Relaxed structures: Zr6Co7Al16

A uniaxial stress strained Zr6Co7Al16 along [001]. Positive strain is tensile. Indices refer to the conventional cell of the ordered crystal (Fm-3m). The atoms and the rest of the lattice relaxed, so that the only stress is the imposed one.

Zr6Co7Al16 (Fm-3m), relaxed in PBEsol (VASP):
{"group": "Fm-3m", "cell": {"a": 11.936}, "sites": [["Al", "32f", 0.1183, 0.1183, 0.1183], ["Al", "32f", 0.165, 0.165, 0.335], ["Co", "4a", 0, 0, 0], ["Co", "24d", 0, 0.25, 0.25], ["Zr", "24e", 0, 0, 0.306]]}

Zr6Co7Al16 (Fm-3m), -1% uniaxial strain along [001], relaxed in PBEsol (VASP):
{"group": "I4/mmm", "cell": {"a": 8.477, "c": 11.817}, "sites": [["Al", "16n", 0, 0.2355, 0.1194], ["Al", "16n", 0, 0.3307, 0.3357], ["Co", "2a", 0, 0, 0], ["Co", "4c", 0, 0.5, 0], ["Co", "8f", 0.25, 0.25, 0.25], ["Zr", "4e", 0, 0, 0.3144], ["Zr", "8h", 0.198, 0.198, 0.5]]}

Zr6Co7Al16 (Fm-3m), -0.5% uniaxial strain along [001], relaxed in PBEsol (VASP):
{"group": "I4/mmm", "cell": {"a": 8.466, "c": 11.877}, "sites": [["Al", "16n", 0, 0.2356, 0.1193], ["Al", "16n", 0, 0.3306, 0.3356], ["Co", "2a", 0, 0, 0], ["Co", "4c", 0, 0.5, 0], ["Co", "8f", 0.25, 0.25, 0.25], ["Zr", "4e", 0, 0, 0.3132], ["Zr", "8h", 0.1974, 0.1974, 0.5]]}

Zr6Co7Al16 (Fm-3m), +0.5% uniaxial strain along [001], relaxed in PBEsol (VASP):
{"group": "I4/mmm", "cell": {"a": 8.411, "c": 11.996}, "sites": [["Al", "16n", 0, 0.2381, 0.1168], ["Al", "16n", 0, 0.3293, 0.3341], ["Co", "2a", 0, 0, 0], ["Co", "4c", 0, 0.5, 0], ["Co", "8f", 0.25, 0.25, 0.25], ["Zr", "4e", 0, 0, 0.2971], ["Zr", "8h", 0.1889, 0.1889, 0.5]]}

Zr6Co7Al16 (Fm-3m), +1% uniaxial strain along [001], relaxed in PBEsol (VASP):
{"group": "I4/mmm", "cell": {"a": 8.399, "c": 12.056}, "sites": [["Al", "16n", 0, 0.2382, 0.1167], ["Al", "16n", 0, 0.3292, 0.334], ["Co", "2a", 0, 0, 0], ["Co", "4c", 0, 0.5, 0], ["Co", "8f", 0.25, 0.25, 0.25], ["Zr", "4e", 0, 0, 0.296], ["Zr", "8h", 0.1883, 0.1883, 0.5]]}

Zr6Co7Al16 (Fm-3m), +1% uniaxial strain along [001], other dimensions held, relaxed in PBEsol (VASP):
{"group": "I4/mmm", "cell": {"a": 8.44, "c": 12.056}, "sites": [["Al", "16n", 0, 0.2383, 0.1168], ["Al", "16n", 0, 0.3289, 0.3342], ["Co", "2a", 0, 0, 0], ["Co", "4c", 0, 0.5, 0], ["Co", "8f", 0.25, 0.25, 0.25], ["Zr", "4e", 0, 0, 0.2966], ["Zr", "8h", 0.1886, 0.1886, 0.5]]}
